Computed properties of NiBi2O6 (Pnnm)

The starting structure is a calculated one from the Alexandria database (agm005584994).

We optimised the atoms and lattice with plane-wave r2SCAN in VASP, keeping the symmetry. For comparison we relaxed it with PBEsol (VASP).

Computing times, on virtual CPUs of a shared Intel Xeon server
Method | k-points | One run
r2SCAN (VASP) | 6×6×4 | not given
PBEsol (VASP) | 6×6×4 | not given
SCAN (VASP) | 6×6×4 | not given
HSE06 (VASP) | 3×3×2 | not given
PBEsol+DMFT (w2dynamics) | 6×6×4 | 12 min on 8 CPUs
One run is the wall time to compute the 18-atom cell from scratch, at fixed geometry with those k-points, plus any analysis of its bands, orbitals and charges, which differs between methods. DMFT's k-points and times are for primitive cells, which can have fewer atoms, and one run covers its bands and all the iterations of its loop.

The properties listed below are for a state with no moment on Ni. Optical values are for the mean permittivity over polarisations, from direct transitions, broadened by 0.1 eV or more, and lack excitons, local fields and phonons. They have a k-mesh of their own (8×8×6), which can leave them a few per cent off. Free electrons have Gaussian fillings of 0.2 eV here, and an assumed damping of 0.1 eV. In tests on known metals, the reflectance of orange or red light was typically 5 points off, but up to 30 in coloured ones such as copper and gold. In tests on known crystals, the index and extinction at 193 nm were typically 0.1 off, and at times 0.6. The density of states is a broadened average over interpolated bands, and can be 20% or more from the value at the Fermi level itself.

{"space_group": "Pnnm (No. 58)", "abc_angstrom": [5.311, 5.553, 8.488], "angles": [90, 90, 90], "sites": [["O", "4g", 0.199, 0.1725, 0], ["O", "8h", 0.1466, 0.3058, 0.342], ["Ni", "2d", 0.5, 0, 0], ["Bi", "4e", 0, 0, 0.2069]]}

Property | r2SCAN | PBEsol
Formation energy (eV/atom) | −0.980 | −0.950
Volume per atom (Å³) | 13.91 | 13.89
Reflectance at 589 nm (%) | 20.5 | 28.5
Refractive index at 589 nm | 2.30 | 2.67
Extinction coefficient at 193 nm | 0.96 | 1.11
Density of states within 0.4 eV of E_F (states/eV per atom) | 0.27 | 0.30

It has no band gap in r2SCAN, and the states at the Fermi level are mainly O p and Ni d. The machine-learned potential PET-OMat-S has no result, as it relaxes the parent to another structure. Dynamical mean-field theory (PBEsol+DMFT in w2dynamics; U = 8.9 eV and J = 0.93 eV on Ni d; a static U of 8 eV on O p) describes the paramagnet at 600 K. Such results depend on U and J, and some true Mott insulators stay metals. The paramagnet is a Fermi liquid. It has a mass enhancement of 1.3 and no large unscreened d moment.